CoNi11Zn4C2 (Fmmm)

CoNi11Zn4C2 was modelled from Ni6Zn2C (P4/mmm) by replacing 8.33% of the Ni by Co in an ordered pattern.

Method
VASP relaxed the cell in PBEsol, with PBE PAW potentials (C, Co, Ni, Zn), a 520 eV cutoff, Gaussian smearing of 0.1 eV. A copy was also relaxed with the machine-learned potential SevenNet-0.

Computing times, on virtual CPUs of a shared Intel Xeon server
Method | k-points | One run
PBEsol (VASP) | 6×6×6 | 6.2 min on 16 CPUs
SevenNet-0 | n/a | 1 s on 1 CPU
One run is the wall time to compute the 18-atom cell from scratch, at fixed geometry with those k-points, plus any analysis of its bands, orbitals and charges, which differs between methods.

The formation energy's elemental references include diamond-cubic C. The density of states is a broadened average over interpolated bands, and can be 20% or more from the value at the Fermi level itself. The spins were started parallel, and another order may lie lower.

Properties
Formation energy (eV/atom): PBEsol gives −0.124, SevenNet-0 gives −0.134
Spin moment per atom (μB): PBEsol gives 0.07
Volume per atom (Å³): PBEsol gives 10.54, SevenNet-0 gives 11.04
Bulk modulus (GPa): SevenNet-0 gives 186
Density of states within 0.4 eV of E_F (states/eV per atom): PBEsol gives 0.69

It has no band gap in PBEsol, and the states at the Fermi level are mainly Ni d and Co d.

Stability
At 0 K, SevenNet-0 finds no imaginary vibration in a supercell of 72 atoms. Its PBEsol energy of mixing from Ni6Zn2C and Co6Zn2C in the P4/mmm structure is +18 meV/atom.

Structure
The crystal is orthorhombic (Fmmm). Its primitive cell in extended XYZ format, in Å:
18
Lattice="-3.7041 3.6979 0 -3.7041 -3.6979 0 3.7041 0 6.9268" pbc="T T T"
C 0 0 0
C -3.704 0 0
Co 0 1.849 3.463
Ni 0 -1.849 3.463
Ni 1.852 0 3.463
Ni -1.852 0 3.463
Ni -3.704 -1.849 0.017
Ni 0 1.849 6.91
Ni -5.556 0 0
Ni -1.852 0 0
Ni 0 0.006 1.844
Ni -3.704 -0.006 1.844
Ni 0 0.006 5.083
Ni -3.704 -0.006 5.083
Zn -1.839 -1.849 1.804
Zn -1.865 1.849 1.804
Zn -1.839 -1.849 5.123
Zn -1.865 1.849 5.123